Relaxed structures: Au4Ag3Al

One point defect at a time was put into Au4Ag3Al: Al vacancy; Au vacancy (12-fold site); Au vacancy (13-fold site). The perfect cell has 32 atoms. Its lattice was held, and the atoms relaxed.

Au4Ag3Al (P4/mmm), relaxed in r2SCAN:
{"group": "P4/mmm", "cell": {"a": 2.969, "c": 15.478}, "sites": [["Ag", "1a", 0, 0, 0], ["Ag", "2g", 0, 0, 0.2568], ["Al", "1b", 0, 0, 0.5], ["Au", "2h", 0.5, 0.5, 0.1285], ["Au", "2h", 0.5, 0.5, 0.3917]]}

Au4Ag3Al (P4/mmm), relaxed in r2SCAN+D4:
{"group": "P4/mmm", "cell": {"a": 2.957, "c": 15.398}, "sites": [["Ag", "1a", 0, 0, 0], ["Ag", "2g", 0, 0, 0.2567], ["Al", "1b", 0, 0, 0.5], ["Au", "2h", 0.5, 0.5, 0.1284], ["Au", "2h", 0.5, 0.5, 0.3913]]}

A neutral Al vacancy in Au4Ag3Al (P4/mmm), 32-atom cell, relaxed in r2SCAN:
{"group": "I4/mmm", "cell": {"a": 5.938, "c": 30.957}, "sites": [["Ag", "4d", 0, 0.5, 0.25], ["Ag", "4e", 0, 0, 0.1198], ["Ag", "4e", 0, 0, 0.2497], ["Ag", "4e", 0, 0, 0.3804], ["Ag", "8g", 0, 0.5, 0.1196], ["Al", "2b", 0, 0, 0.5], ["Al", "4c", 0, 0.5, 0], ["Au", "16m", 0.2449, 0.2449, 0.052], ["Au", "16m", 0.2495, 0.2495, 0.3152]]}

A neutral Al vacancy in Au4Ag3Al (P4/mmm), 32-atom cell, relaxed in PBEsol:
{"group": "I4/mmm", "cell": {"a": 5.942, "c": 30.023}, "sites": [["Ag", "4d", 0, 0.5, 0.25], ["Ag", "4e", 0, 0, 0.1206], ["Ag", "4e", 0, 0, 0.2495], ["Ag", "4e", 0, 0, 0.3805], ["Ag", "8g", 0, 0.5, 0.12], ["Al", "2b", 0, 0, 0.5], ["Al", "4c", 0, 0.5, 0], ["Au", "16m", 0.2443, 0.2443, 0.0526], ["Au", "16m", 0.2489, 0.2489, 0.3149]]}

A neutral Al vacancy in Au4Ag3Al (P4/mmm), 32-atom cell, relaxed in r2SCAN+D4:
{"group": "I4/mmm", "cell": {"a": 5.914, "c": 30.797}, "sites": [["Ag", "4d", 0, 0.5, 0.25], ["Ag", "4e", 0, 0, 0.1199], ["Ag", "4e", 0, 0, 0.2496], ["Ag", "4e", 0, 0, 0.3805], ["Ag", "8g", 0, 0.5, 0.1197], ["Al", "2b", 0, 0, 0.5], ["Al", "4c", 0, 0.5, 0], ["Au", "16m", 0.2447, 0.2447, 0.0521], ["Au", "16m", 0.2493, 0.2493, 0.3152]]}

A neutral Au vacancy (12-fold site) in Au4Ag3Al (P4/mmm), 32-atom cell, relaxed in r2SCAN:
{"group": "I4mm", "cell": {"a": 5.938, "c": 30.957}, "sites": [["Ag", "8c", 0.2464, 0.2464, 0.3767], ["Ag", "8c", 0.2472, 0.2472, 0.2518], ["Ag", "8c", 0.2494, 0.2494, 0.1221], ["Al", "8c", 0.25, 0.25, 0.4994], ["Au", "2a", 0, 0, 0.0543], ["Au", "2a", 0, 0, 0.1874], ["Au", "2a", 0, 0, 0.4444], ["Au", "2a", 0, 0, 0.5534], ["Au", "2a", 0, 0, 0.6858], ["Au", "2a", 0, 0, 0.8146], ["Au", "2a", 0, 0, 0.946], ["Au", "4b", 0, 0.5, 0.054], ["Au", "4b", 0, 0.5, 0.1872], ["Au", "4b", 0, 0.5, 0.3143], ["Au", "4b", 0, 0.5, 0.4444]]}

A neutral Au vacancy (12-fold site) in Au4Ag3Al (P4/mmm), 32-atom cell, relaxed in PBEsol:
{"group": "I4mm", "cell": {"a": 5.942, "c": 30.023}, "sites": [["Ag", "8c", 0.2457, 0.2457, 0.376], ["Ag", "8c", 0.2463, 0.2463, 0.252], ["Ag", "8c", 0.2499, 0.2499, 0.6227], ["Al", "8c", 0.2494, 0.2494, 0.9993], ["Au", "2a", 0, 0, 0.0553], ["Au", "2a", 0, 0, 0.1874], ["Au", "2a", 0, 0, 0.444], ["Au", "2a", 0, 0, 0.5542], ["Au", "2a", 0, 0, 0.6869], ["Au", "2a", 0, 0, 0.8141], ["Au", "2a", 0, 0, 0.9444], ["Au", "4b", 0, 0.5, 0.0549], ["Au", "4b", 0, 0.5, 0.1876], ["Au", "4b", 0, 0.5, 0.3139], ["Au", "4b", 0, 0.5, 0.4433]]}

A neutral Au vacancy (12-fold site) in Au4Ag3Al (P4/mmm), 32-atom cell, relaxed in r2SCAN+D4:
{"group": "I4mm", "cell": {"a": 5.914, "c": 30.797}, "sites": [["Ag", "8c", 0.2459, 0.2459, 0.3765], ["Ag", "8c", 0.2466, 0.2466, 0.2519], ["Ag", "8c", 0.2495, 0.2495, 0.1222], ["Al", "8c", 0.25, 0.25, 0.9994], ["Au", "2a", 0, 0, 0.0544], ["Au", "2a", 0, 0, 0.1873], ["Au", "2a", 0, 0, 0.4443], ["Au", "2a", 0, 0, 0.5537], ["Au", "2a", 0, 0, 0.6861], ["Au", "2a", 0, 0, 0.8145], ["Au", "2a", 0, 0, 0.9456], ["Au", "4b", 0, 0.5, 0.0543], ["Au", "4b", 0, 0.5, 0.1873], ["Au", "4b", 0, 0.5, 0.3143], ["Au", "4b", 0, 0.5, 0.4442]]}

A neutral Au vacancy (13-fold site) in Au4Ag3Al (P4/mmm), 32-atom cell, relaxed in r2SCAN:
{"group": "I4mm", "cell": {"a": 5.938, "c": 30.957}, "sites": [["Ag", "8c", 0.2461, 0.2461, 0.3808], ["Ag", "8c", 0.2495, 0.2495, 0.2508], ["Ag", "8c", 0.2499, 0.2499, 0.1209], ["Al", "8c", 0.2458, 0.2458, 0.4976], ["Au", "2a", 0, 0, 0.0494], ["Au", "2a", 0, 0, 0.1858], ["Au", "2a", 0, 0, 0.3159], ["Au", "2a", 0, 0, 0.5495], ["Au", "2a", 0, 0, 0.6856], ["Au", "2a", 0, 0, 0.8152], ["Au", "2a", 0, 0, 0.9441], ["Au", "4b", 0, 0.5, 0.0557], ["Au", "4b", 0, 0.5, 0.1859], ["Au", "4b", 0, 0.5, 0.3162], ["Au", "4b", 0, 0.5, 0.4466]]}

A neutral Au vacancy (13-fold site) in Au4Ag3Al (P4/mmm), 32-atom cell, relaxed in PBEsol:
{"group": "I4mm", "cell": {"a": 5.942, "c": 30.023}, "sites": [["Ag", "8c", 0.2453, 0.2453, 0.3804], ["Ag", "8c", 0.2494, 0.2494, 0.1213], ["Ag", "8c", 0.2497, 0.2497, 0.7508], ["Al", "8c", 0.2446, 0.2446, 0.4974], ["Au", "2a", 0, 0, 0.0506], ["Au", "2a", 0, 0, 0.1864], ["Au", "2a", 0, 0, 0.3152], ["Au", "2a", 0, 0, 0.5512], ["Au", "2a", 0, 0, 0.6857], ["Au", "2a", 0, 0, 0.8155], ["Au", "2a", 0, 0, 0.9439], ["Au", "4b", 0, 0.5, 0.0558], ["Au", "4b", 0, 0.5, 0.1861], ["Au", "4b", 0, 0.5, 0.3159], ["Au", "4b", 0, 0.5, 0.4455]]}

A neutral Au vacancy (13-fold site) in Au4Ag3Al (P4/mmm), 32-atom cell, relaxed in r2SCAN+D4:
{"group": "I4mm", "cell": {"a": 5.914, "c": 30.797}, "sites": [["Ag", "8c", 0.2457, 0.2457, 0.3808], ["Ag", "8c", 0.2497, 0.2497, 0.2508], ["Ag", "8c", 0.2498, 0.2498, 0.1209], ["Al", "8c", 0.2453, 0.2453, 0.4975], ["Au", "2a", 0, 0, 0.0497], ["Au", "2a", 0, 0, 0.1859], ["Au", "2a", 0, 0, 0.3157], ["Au", "2a", 0, 0, 0.55], ["Au", "2a", 0, 0, 0.6856], ["Au", "2a", 0, 0, 0.8154], ["Au", "2a", 0, 0, 0.9441], ["Au", "4b", 0, 0.5, 0.0557], ["Au", "4b", 0, 0.5, 0.1859], ["Au", "4b", 0, 0.5, 0.3162], ["Au", "4b", 0, 0.5, 0.4464]]}
